Computed properties of Ta8V3CrIr4 (Pm-3m)

Ta8V3CrIr4 was modelled from Ti2CrIr (Fm-3m) by replacing 75% of the Cr by V in an ordered pattern, then replacing Ti by Ta.

How was it computed?
Structure relaxed by r2SCAN in the program VASP. Also run on that structure: OFR2 (VASP). Relaxed separately: PBEsol (VASP) and the machine-learned potential PET-OMat-S.

Computing times, on virtual CPUs of a shared Intel Xeon server
Method | k-points | One run
r2SCAN (VASP) | 6×6×6 | not given
r2SCAN (GPAW) | 6×6×6 | 30 min on 8 CPUs
PBEsol (VASP) | 6×6×6 | not given
OFR2 (VASP) | 6×6×6 | not given
PET-OMat-S | n/a | under 1 s on 1 CPU
PBEsol+DMFT (w2dynamics) | 6×6×6 | not given
One run is the wall time to compute the 16-atom cell from scratch, at fixed geometry with those k-points, plus any analysis of its bands, orbitals and charges, which differs between methods. DMFT's k-points and times are for primitive cells, which can have fewer atoms, and one run covers its bands and all the iterations of its loop.

The properties listed below are for a state with no moment on Cr. OFR2 is an orbital-free form of r2SCAN, made for metals, which takes the density's Laplacian in place of the kinetic energy density. The density of states is a broadened average over interpolated bands, and can be 20% or more from the value at the Fermi level itself.

Where are the atoms?
data_Ta8V3CrIr4
_symmetry_space_group_name_H-M 'Pm-3m'
_symmetry_Int_Tables_number 221
_cell_length_a 6.306
_cell_length_b 6.306
_cell_length_c 6.306
_cell_angle_alpha 90
_cell_angle_beta 90
_cell_angle_gamma 90
loop_
_atom_site_label
_atom_site_fract_x
_atom_site_fract_y
_atom_site_fract_z
Ta1 0.2504 0.2504 0.2504
V1 0 0 0.5
Cr1 0.5 0.5 0.5
Ir1 0 0.5 0.5
Ir2 0 0 0

What does the calculation predict?
Method | Formation energy (eV/atom) | Volume per atom (Å³) | Bulk modulus (GPa) | Density of states within 0.4 eV of E_F (states/eV per atom)
r2SCAN | −0.398 | 15.67 | n/a | 0.57
PBEsol | −0.351 | 15.38 | n/a | 0.66
PET-OMat-S | −0.367 | 15.86 | 240 | n/a
OFR2 | n/a | n/a | n/a | 0.64

It has no band gap in r2SCAN, and the states at the Fermi level are mainly Ta d and Ir d. Dynamical mean-field theory (PBEsol+DMFT in w2dynamics; U = 4.5 eV and J = 0.7 eV on Cr d; U = 4.9 eV and J = 0.64 eV on V d) describes the paramagnet at 600 K. Such results depend on U and J. The paramagnet is a Fermi liquid. It has a mass enhancement of 1.1 and no large unscreened d moment.

What is known of its stability?
At 0 K, PET-OMat-S finds no imaginary vibration at the zone centre.